Relaxed structures: GeSc2Sb2Te7

In GeSc2Sb2Te7, one Te atom in 21 (site 3 of 7) was replaced by As or I. All runs used one cell of 36 atoms, in which the atoms and the lattice relaxed.

As substituting for Te (site 3 of 7) in GeSc2Sb2Te7 (P3m1), 1 in 21, relaxed in rVV10:
{"group": "P31m", "cell": {"a": 7.364, "c": 23.776}, "sites": [["As", "1a", 0, 0, 0.7195], ["Ge", "1a", 0, 0, 0.5048], ["Ge", "2b", "1/3", "2/3", 0.5019], ["Sb", "3c", 0, 0.3335, 0.3403], ["Sb", "3c", 0, 0.6656, 0.9102], ["Sc", "3c", 0, 0.3336, 0.0812], ["Sc", "3c", 0, 0.6865, 0.6622], ["Te", "1a", 0, 0, 0.0071], ["Te", "1a", 0, 0, 0.2676], ["Te", "2b", "1/3", "2/3", 0.0076], ["Te", "2b", "1/3", "2/3", 0.2675], ["Te", "2b", "1/3", "2/3", 0.7249], ["Te", "3c", 0, 0.3286, 0.8378], ["Te", "3c", 0, 0.3387, 0.5858], ["Te", "3c", 0, 0.6669, 0.1476], ["Te", "3c", 0, 0.6677, 0.434]]}

I substituting for Te (site 3 of 7) in GeSc2Sb2Te7 (P3m1), 1 in 21, relaxed in rVV10:
{"group": "P31m", "cell": {"a": 7.398, "c": 24.198}, "sites": [["Ge", "1a", 0, 0, 0.4951], ["Ge", "2b", "1/3", "2/3", 0.4966], ["I", "1a", 0, 0, 0.7217], ["Sb", "3c", 0, 0.3332, 0.3357], ["Sb", "3c", 0, 0.6678, 0.9181], ["Sc", "3c", 0, 0.3338, 0.0839], ["Sc", "3c", 0, 0.6489, 0.6547], ["Te", "1a", 0, 0, 0.0104], ["Te", "1a", 0, 0, 0.266], ["Te", "2b", "1/3", "2/3", 0.0106], ["Te", "2b", "1/3", "2/3", 0.2661], ["Te", "2b", "1/3", "2/3", 0.7229], ["Te", "3c", 0, 0.3269, 0.5843], ["Te", "3c", 0, 0.3342, 0.848], ["Te", "3c", 0, 0.6656, 0.4318], ["Te", "3c", 0, 0.6669, 0.1482]]}
